Relaxed structures: Nb

The outermost plane of Nb on both faces of a (001) film of Nb was replaced by Ti, Ag or Ta. The film has 6 atoms in its cell. They relaxed, at the in-plane lattice that an earlier step gave it.

A (001) film of Nb, about 10 Å thick, relaxed in PBEsol (Quantum ESPRESSO):
6
Lattice="3.2705 0 0 0 3.2705 0 0 0 21.1764" pbc="T T F"
Nb 1.635 1.635 6.658
Nb 0 0 8.116
Nb 1.635 1.635 9.719
Nb 0 0 11.457
Nb 1.635 1.635 13.06
Nb 0 0 14.519

A (001) film of Nb, about 10 Å thick, with Ti for the outermost Nb, relaxed in PBEsol (Quantum ESPRESSO):
6
Lattice="3.2705 0 0 0 3.2705 0 0 0 20.8477" pbc="T T F"
Ti 1.635 1.635 6.51
Nb 0 0 7.974
Nb 1.635 1.635 9.582
Nb 0 0 11.266
Nb 1.635 1.635 12.873
Ti 0 0 14.338

A (001) film of Nb, about 10 Å thick, with Ag for the outermost Nb, relaxed in PBEsol (Quantum ESPRESSO):
6
Lattice="3.2705 0 0 0 3.2705 0 0 0 20.8477" pbc="T T F"
Ag 1.635 1.635 6.339
Nb 0 0 8.03
Nb 1.635 1.635 9.622
Nb 0 0 11.226
Nb 1.635 1.635 12.817
Ag 0 0 14.509

A (001) film of Nb, about 10 Å thick, with Ta for the outermost Nb, relaxed in PBEsol (Quantum ESPRESSO):
6
Lattice="3.2705 0 0 0 3.2705 0 0 0 20.8477" pbc="T T F"
Ta 1.635 1.635 6.508
Nb 0 0 7.95
Nb 1.635 1.635 9.559
Nb 0 0 11.288
Nb 1.635 1.635 12.897
Ta 0 0 14.34
